Tetragonal ZnRhCo2C from first principles

ZnRhCo2C was modelled from MgRhCo2C (P4/mmm) by replacing Mg by Zn.

Method
PBEsol: plane-wave DFT (VASP), gave the structure
SevenNet-0: machine-learned potential, relaxed for itself
mBEEF: meta-GGA DFT (VASP), at the PBEsol geometry

Computing times, on virtual CPUs of a shared Intel Xeon server
Method | k-points | One run
PBEsol (VASP) | 10×10×10 | not given
mBEEF (VASP) | 10×10×10 | not given
rSCAN (VASP) | 10×10×10 | not given
SevenNet-0 | n/a | under 1 s on 1 CPU
PBEsol+DMFT (w2dynamics) | 16×16×16 | 14 min on 8 CPUs
One run is the wall time to compute the 5-atom cell from scratch, at fixed geometry with those k-points, plus any analysis of its bands, orbitals and charges, which differs between methods. DMFT's k-points and times are for primitive cells, which can have fewer atoms, and one run covers its bands and all the iterations of its loop.

The formation energy's elemental references include diamond-cubic C. The anisotropy is the energy with the spins across an axis, as a mean over such directions, less that with them along it. Here that axis is the crystal's main axis of symmetry. It is the spin-orbit part alone, with no dipolar or shape energy, for a perfectly ordered crystal at 0 K, from the magnetic force theorem on a finer k-mesh than the one listed (in the first method, 17×17×16). In tests on 17 metals, PBEsol gave the measured sign for 16, but came within a factor of two for only 10. mBEEF is a meta-GGA that was fitted to molecules, solids and adsorption together. Bulk ZnRhCo2C was computed with parallel spins. At its relaxed geometry under PBEsol, the lower of two antiparallel starts ends within 15 meV per magnetic atom, so the true order is left open.

Properties
Property | PBEsol | SevenNet-0 | mBEEF
Formation energy (eV/atom) | −0.071 | −0.096 | n/a
Spin moment per atom (μB) | 0.20 | n/a | 0.24
Volume per atom (Å³) | 10.91 | 11.26 | n/a
Magnetocrystalline anisotropy (positive for an easy axis), in meV/atom | −0.029 | n/a | n/a

It has no band gap in PBEsol, and the states at the Fermi level are mainly Co d. Dynamical mean-field theory (PBEsol+DMFT in w2dynamics; U = 7.3 eV and J = 0.88 eV on Co d; U = 4.5 eV and J = 0.67 eV on Rh d) describes the paramagnet at 600 K. Such results depend on U and J. The paramagnet is a Fermi liquid. It has a mass enhancement of 2.1 and no large unscreened d moment.

Stability
At 0 K, SevenNet-0 finds it unstable, with imaginary vibration at the zone centre (down to 216i cm⁻¹).

Structure
The crystal is tetragonal, P4/mmm (No. 123), with a = 3.709 Å, c = 3.968 Å. Its sites are C 1d (1/2, 1/2, 1/2); Zn 1a (0, 0, 0); Co 2e (0, 1/2, 1/2); Rh 1c (1/2, 1/2, 0).